Relaxed structures: Ag3Sn

The amount of Bi in Ag3Sn was varied, by putting it in place of one Sn atom in cells of 36 and 16 atoms. In each cell the atoms and the lattice relaxed.

Bi substituting for Sn in Ag3Sn (P-6m2), 11.1% Bi, relaxed in LDA (GPAW):
{"group": "P-6m2", "cell": {"a": 9.074, "c": 9.235}, "sites": [["Ag", "1b", 0, 0, 0.5], ["Ag", "1d", "1/3", "2/3", 0.5], ["Ag", "1f", "2/3", "1/3", 0.5], ["Ag", "6m", 0.0031, 0.3375, 0.5], ["Ag", "6n", 0.2223, 0.4446, 0.2612], ["Ag", "6n", 0.2277, 0.1138, 0.2668], ["Ag", "6n", 0.5559, 0.1117, 0.2622], ["Bi", "1a", 0, 0, 0], ["Sn", "1c", "1/3", "2/3", 0], ["Sn", "1e", "2/3", "1/3", 0], ["Sn", "6l", 0.3352, 0.0004, 0]]}

Bi substituting for Sn in Ag3Sn (P-6m2), 25% Bi, relaxed in LDA (GPAW):
{"group": "P-6m2", "cell": {"a": 6.079, "c": 9.26}, "sites": [["Ag", "1b", 0, 0, 0.5], ["Ag", "2h", "1/3", "2/3", 0.2605], ["Ag", "3k", 0.0071, 0.5035, 0.5], ["Ag", "6n", 0.3394, 0.1697, 0.2671], ["Bi", "1a", 0, 0, 0], ["Sn", "3j", 0.5005, 0.0011, 0]]}
